Relaxed structures: MgRh2PtB

In MgRh2PtB, one B atom in 8 was replaced by C, P or Ga. All runs used one cell of 40 atoms, in which the atoms and the lattice relaxed.

MgRh2PtB (P4/mmm), relaxed in PBEsol:
{"group": "P4/mmm", "cell": {"a": 4.076, "c": 4.095}, "sites": [["B", "1d", 0.5, 0.5, 0.5], ["Mg", "1a", 0, 0, 0], ["Pt", "1c", 0.5, 0.5, 0], ["Rh", "2e", 0, 0.5, 0.5]]}

MgRh2PtB (P4/mmm), relaxed in HSE06:
{"group": "P4/mmm", "cell": {"a": 4.081, "c": 4.088}, "sites": [["B", "1d", 0.5, 0.5, 0.5], ["Mg", "1a", 0, 0, 0], ["Pt", "1c", 0.5, 0.5, 0], ["Rh", "2e", 0, 0.5, 0.5]]}

MgRh2PtB (P4/mmm), relaxed in HSE12s:
{"group": "P4/mmm", "cell": {"a": 4.073, "c": 4.077}, "sites": [["B", "1d", 0.5, 0.5, 0.5], ["Mg", "1a", 0, 0, 0], ["Pt", "1c", 0.5, 0.5, 0], ["Rh", "2e", 0, 0.5, 0.5]]}

C substituting for B in MgRh2PtB (P4/mmm), 1 in 8, relaxed in r2SCAN:
{"group": "I4/mmm", "cell": {"a": 11.566, "c": 8.213}, "sites": [["B", "2a", 0, 0, 0], ["B", "4c", 0, 0.5, 0], ["B", "8h", 0.2495, 0.2495, 0.5], ["C", "2b", 0, 0, 0.5], ["Mg", "16n", 0, 0.2516, 0.248], ["Pt", "4d", 0, 0.5, 0.25], ["Pt", "4e", 0, 0, 0.2503], ["Pt", "8f", 0.25, 0.25, 0.25], ["Rh", "8h", 0.123, 0.123, 0.5], ["Rh", "8h", 0.1253, 0.1253, 0], ["Rh", "16l", 0.1246, 0.3742, 0.5]]}

C substituting for B in MgRh2PtB (P4/mmm), 1 in 8, relaxed in PBEsol:
{"group": "I4/mmm", "cell": {"a": 11.517, "c": 8.186}, "sites": [["B", "2b", 0, 0, 0.5], ["B", "4c", 0, 0.5, 0], ["B", "8h", 0.2495, 0.2495, 0], ["C", "2a", 0, 0, 0], ["Mg", "16n", 0, 0.2514, 0.2519], ["Pt", "4d", 0, 0.5, 0.25], ["Pt", "4e", 0, 0, 0.2494], ["Pt", "8f", 0.25, 0.25, 0.25], ["Rh", "8h", 0.1229, 0.1229, 0], ["Rh", "8h", 0.1252, 0.1252, 0.5], ["Rh", "16l", 0.1246, 0.3742, 0]]}

C substituting for B in MgRh2PtB (P4/mmm), 1 in 8, relaxed in HSE12s:
{"group": "I4/mmm", "cell": {"a": 11.503, "c": 8.154}, "sites": [["B", "2b", 0, 0, 0.5], ["B", "4c", 0, 0.5, 0], ["B", "8h", 0.2492, 0.2492, 0], ["C", "2a", 0, 0, 0], ["Mg", "16n", 0, 0.2516, 0.2521], ["Pt", "4d", 0, 0.5, 0.25], ["Pt", "4e", 0, 0, 0.2499], ["Pt", "8f", 0.25, 0.25, 0.25], ["Rh", "8h", 0.1226, 0.1226, 0], ["Rh", "8h", 0.1254, 0.1254, 0.5], ["Rh", "16l", 0.1244, 0.374, 0]]}

P substituting for B in MgRh2PtB (P4/mmm), 1 in 8, relaxed in r2SCAN:
{"group": "I4/mmm", "cell": {"a": 11.663, "c": 8.307}, "sites": [["B", "2b", 0, 0, 0.5], ["B", "4c", 0, 0.5, 0], ["B", "8h", 0.2452, 0.2452, 0.5], ["Mg", "16n", 0, 0.2531, 0.2512], ["P", "2a", 0, 0, 0], ["Pt", "4d", 0, 0.5, 0.25], ["Pt", "4e", 0, 0, 0.2608], ["Pt", "8f", 0.25, 0.25, 0.25], ["Rh", "8h", 0.1244, 0.1244, 0.5], ["Rh", "8h", 0.1309, 0.1309, 0], ["Rh", "16l", 0.1242, 0.3748, 0.5]]}

P substituting for B in MgRh2PtB (P4/mmm), 1 in 8, relaxed in PBEsol:
{"group": "I4/mmm", "cell": {"a": 11.616, "c": 8.281}, "sites": [["B", "2b", 0, 0, 0.5], ["B", "4c", 0, 0.5, 0], ["B", "8h", 0.2453, 0.2453, 0.5], ["Mg", "16n", 0, 0.2528, 0.251], ["P", "2a", 0, 0, 0], ["Pt", "4d", 0, 0.5, 0.25], ["Pt", "4e", 0, 0, 0.2608], ["Pt", "8f", 0.25, 0.25, 0.25], ["Rh", "8h", 0.1243, 0.1243, 0.5], ["Rh", "8h", 0.131, 0.131, 0], ["Rh", "16l", 0.1241, 0.3747, 0.5]]}

P substituting for B in MgRh2PtB (P4/mmm), 1 in 8, relaxed in HSE06:
{"group": "I4/mmm", "cell": {"a": 11.624, "c": 8.276}, "sites": [["B", "2b", 0, 0, 0.5], ["B", "4c", 0, 0.5, 0], ["B", "8h", 0.2454, 0.2454, 0.5], ["Mg", "16n", 0, 0.253, 0.2514], ["P", "2a", 0, 0, 0], ["Pt", "4d", 0, 0.5, 0.25], ["Pt", "4e", 0, 0, 0.2607], ["Pt", "8f", 0.25, 0.25, 0.25], ["Rh", "8h", 0.1245, 0.1245, 0.5], ["Rh", "8h", 0.1306, 0.1306, 0], ["Rh", "16l", 0.1242, 0.3748, 0.5]]}

P substituting for B in MgRh2PtB (P4/mmm), 1 in 8, relaxed in HSE12s:
{"group": "I4/mmm", "cell": {"a": 11.597, "c": 8.255}, "sites": [["B", "2b", 0, 0, 0.5], ["B", "4c", 0, 0.5, 0], ["B", "8h", 0.2456, 0.2456, 0.5], ["Mg", "16n", 0, 0.2532, 0.2513], ["P", "2a", 0, 0, 0], ["Pt", "4d", 0, 0.5, 0.25], ["Pt", "4e", 0, 0, 0.2608], ["Pt", "8f", 0.25, 0.25, 0.25], ["Rh", "8h", 0.1246, 0.1246, 0.5], ["Rh", "8h", 0.1304, 0.1304, 0], ["Rh", "16l", 0.1242, 0.3749, 0.5]]}
